Relaxed structures: ThIrSi3

One point defect at a time was put into ThIrSi3: Si-on-Ir antisite; Th vacancy; H interstitial. The perfect cell has 25 atoms. Its lattice was held, and the atoms relaxed.

ThIrSi3 (I4mm), relaxed in r2SCAN:
{"group": "I4mm", "cell": {"a": 4.268, "c": 9.719}, "sites": [["Ir", "2a", 0, 0, 0.3434], ["Si", "2a", 0, 0, 0.588], ["Si", "4b", 0, 0.5, 0.2348], ["Th", "2a", 0, 0, 0.0003]]}

ThIrSi3 (I4mm), relaxed in PBEsol:
{"group": "I4mm", "cell": {"a": 4.239, "c": 9.666}, "sites": [["Ir", "2a", 0, 0, 0.3447], ["Si", "2a", 0, 0, 0.5888], ["Si", "4b", 0, 0.5, 0.2345], ["Th", "2a", 0, 0, 0.9987]]}

ThIrSi3 (I4mm), relaxed in r2SCAN+SOC:
{"group": "I4mm", "cell": {"a": 4.265, "c": 9.705}, "sites": [["Ir", "2a", 0, 0, 0.3438], ["Si", "2a", 0, 0, 0.5886], ["Si", "4b", 0, 0.5, 0.2346], ["Th", "2a", 0, 0, 0.9996]]}

A neutral Si-on-Ir antisite in ThIrSi3 (I4mm), 25-atom cell, relaxed in r2SCAN:
{"group": "I4", "cell": {"a": 9.543, "c": 9.719}, "sites": [["Ir", "8c", 0.0999, 0.7014, 0.7531], ["Si", "2a", 0, 0, 0.2644], ["Si", "2a", 0, 0, 0.9978], ["Si", "4b", 0, 0.5, 0.3644], ["Si", "8c", 0.0988, 0.6997, 0.5064], ["Si", "8c", 0.1002, 0.2011, 0.8634], ["Si", "8c", 0.1038, 0.2074, 0.3718], ["Th", "2a", 0, 0, 0.6058], ["Th", "8c", 0.095, 0.7039, 0.1045]]}

A neutral Si-on-Ir antisite in ThIrSi3 (I4mm), 25-atom cell, relaxed in PBEsol:
{"group": "I4", "cell": {"a": 9.48, "c": 9.666}, "sites": [["Ir", "8c", 0.1008, 0.7012, 0.7531], ["Si", "2a", 0, 0, 0.2554], ["Si", "2a", 0, 0, 0.9987], ["Si", "4b", 0, 0.5, 0.3647], ["Si", "8c", 0.0982, 0.6995, 0.5075], ["Si", "8c", 0.1006, 0.2029, 0.8641], ["Si", "8c", 0.1033, 0.2049, 0.3712], ["Th", "2a", 0, 0, 0.6063], ["Th", "8c", 0.0957, 0.7043, 0.1051]]}

A neutral Si-on-Ir antisite in ThIrSi3 (I4mm), 25-atom cell, relaxed in r2SCAN+SOC:
{"group": "I4", "cell": {"a": 9.537, "c": 9.705}, "sites": [["Ir", "8c", 0.0997, 0.7015, 0.7529], ["Si", "2a", 0, 0, 0.2641], ["Si", "2a", 0, 0, 0.9986], ["Si", "4b", 0, 0.5, 0.3645], ["Si", "8c", 0.0987, 0.6998, 0.5062], ["Si", "8c", 0.1004, 0.2012, 0.8638], ["Si", "8c", 0.104, 0.2072, 0.3716], ["Th", "2a", 0, 0, 0.6059], ["Th", "8c", 0.0951, 0.7037, 0.1047]]}

A neutral Th vacancy in ThIrSi3 (I4mm), 25-atom cell, relaxed in r2SCAN:
{"group": "I4", "cell": {"a": 9.543, "c": 9.719}, "sites": [["Ir", "2a", 0, 0, 0.8505], ["Ir", "8c", 0.1034, 0.6947, 0.3569], ["Si", "2a", 0, 0, 0.6091], ["Si", "4b", 0, 0.5, 0.4683], ["Si", "8c", 0.0967, 0.1955, 0.9715], ["Si", "8c", 0.0968, 0.1954, 0.4566], ["Si", "8c", 0.0984, 0.7095, 0.1163], ["Th", "8c", 0.103, 0.6988, 0.6979]]}

A neutral Th vacancy in ThIrSi3 (I4mm), 25-atom cell, relaxed in PBEsol:
{"group": "I4", "cell": {"a": 9.48, "c": 9.666}, "sites": [["Ir", "2a", 0, 0, 0.8493], ["Ir", "8c", 0.1031, 0.6944, 0.3559], ["Si", "2a", 0, 0, 0.6076], ["Si", "4b", 0, 0.5, 0.4692], ["Si", "8c", 0.0969, 0.1959, 0.971], ["Si", "8c", 0.0984, 0.1981, 0.4577], ["Si", "8c", 0.099, 0.7082, 0.1149], ["Th", "8c", 0.1024, 0.6992, 0.6998]]}

A neutral Th vacancy in ThIrSi3 (I4mm), 25-atom cell, relaxed in r2SCAN+SOC:
{"group": "I4", "cell": {"a": 9.537, "c": 9.705}, "sites": [["Ir", "2a", 0, 0, 0.8501], ["Ir", "8c", 0.1037, 0.6945, 0.3569], ["Si", "2a", 0, 0, 0.6087], ["Si", "4b", 0, 0.5, 0.4684], ["Si", "8c", 0.0966, 0.1953, 0.9717], ["Si", "8c", 0.0966, 0.1954, 0.4564], ["Si", "8c", 0.0984, 0.7094, 0.1162], ["Th", "8c", 0.1028, 0.6989, 0.6982]]}

A neutral H interstitial in ThIrSi3 (I4mm), 25-atom cell, relaxed in r2SCAN:
26
Lattice="2.1339 -6.4018 -4.8593 -6.4018 -2.1339 -4.8593 -2.1339 6.4018 -4.8593" pbc="T T T"
Si -4.28 -2.183 -12.308
Si -6.365 -0.037 -12.296
Th -4.314 -4.335 -9.701
Th -4.275 -0.036 -9.736
Si -6.409 2.104 -8.87
Si -2.139 -2.064 -8.77
Si -4.286 2.075 -7.526
Si -2.133 -4.277 -7.44
Si -4.294 -2.159 -7.434
Si 0.004 -2.172 -7.436
Si -6.398 -0.023 -7.437
Si -2.132 0.07 -7.416
Ir -4.269 -4.3 -6.386
Ir 0.004 -4.315 -6.386
Ir -4.27 -0.016 -6.383
Ir 0.003 -0.037 -6.372
Ir -4.273 4.2 -6.382
H -4.261 2.983 -5.252
Th -2.141 -2.165 -4.877
Th -2.131 6.378 -4.856
Th -2.073 2.081 -4.839
Si -0.004 -4.302 -4.007
Si -4.256 -0.029 -4
Si 0.002 -0.046 -3.988
Si 0.005 -2.186 -2.576
Si -2.137 -0.043 -2.589

A neutral H interstitial in ThIrSi3 (I4mm), 25-atom cell, relaxed in PBEsol:
26
Lattice="2.1197 -6.3592 -4.8329 -6.3592 -2.1197 -4.8329 -2.1197 6.3592 -4.8329" pbc="T T T"
Si -4.251 -2.16 -12.239
Si -6.332 -0.032 -12.227
Th -4.285 -4.295 -9.657
Th -4.246 -0.029 -9.695
Si -6.366 2.094 -8.812
Si -2.125 -2.06 -8.728
Si -4.254 2.065 -7.484
Si -2.118 -4.235 -7.404
Si 0.005 -2.151 -7.393
Si -4.263 -2.139 -7.39
Si -6.355 -0.02 -7.394
Si -2.117 0.049 -7.377
Ir -4.238 -4.266 -6.336
Ir 0.002 -4.28 -6.336
Ir -4.241 -0.012 -6.333
Ir 0.003 -0.032 -6.321
Ir -4.244 4.179 -6.331
H -4.234 2.859 -5.301
Th -2.125 -2.147 -4.859
Th -2.063 2.073 -4.823
Th -2.118 6.338 -4.841
Si -0.001 -4.271 -3.975
Si -4.23 -0.021 -3.967
Si 0.001 -0.038 -3.954
Si 0.005 -2.169 -2.559
Si -2.121 -0.037 -2.57

A neutral H interstitial in ThIrSi3 (I4mm), 25-atom cell, relaxed in r2SCAN+SOC:
26
Lattice="2.1325 -6.3975 -4.8527 -6.3975 -2.1325 -4.8527 -2.1325 6.3975 -4.8527" pbc="T T T"
Si -4.277 -2.181 -12.292
Si -6.361 -0.036 -12.28
Th -4.312 -4.332 -9.694
Th -4.273 -0.035 -9.73
Si -6.405 2.103 -8.852
Si -2.138 -2.062 -8.752
Si -4.284 2.074 -7.517
Si -2.132 -4.272 -7.431
Si -4.292 -2.157 -7.425
Si 0.005 -2.169 -7.428
Si -6.393 -0.026 -7.428
Si -2.13 0.067 -7.408
Ir -4.266 -4.296 -6.374
Ir 0.004 -4.311 -6.374
Ir -4.267 -0.015 -6.37
Ir 0.003 -0.036 -6.359
Ir -4.27 4.198 -6.368
H -4.258 2.972 -5.252
Th -2.139 -2.163 -4.877
Th -2.129 6.374 -4.856
Th -2.071 2.079 -4.838
Si -0.004 -4.299 -3.996
Si -4.253 -0.028 -3.988
Si 0.001 -0.046 -3.976
Si 0.005 -2.185 -2.573
Si -2.135 -0.042 -2.586
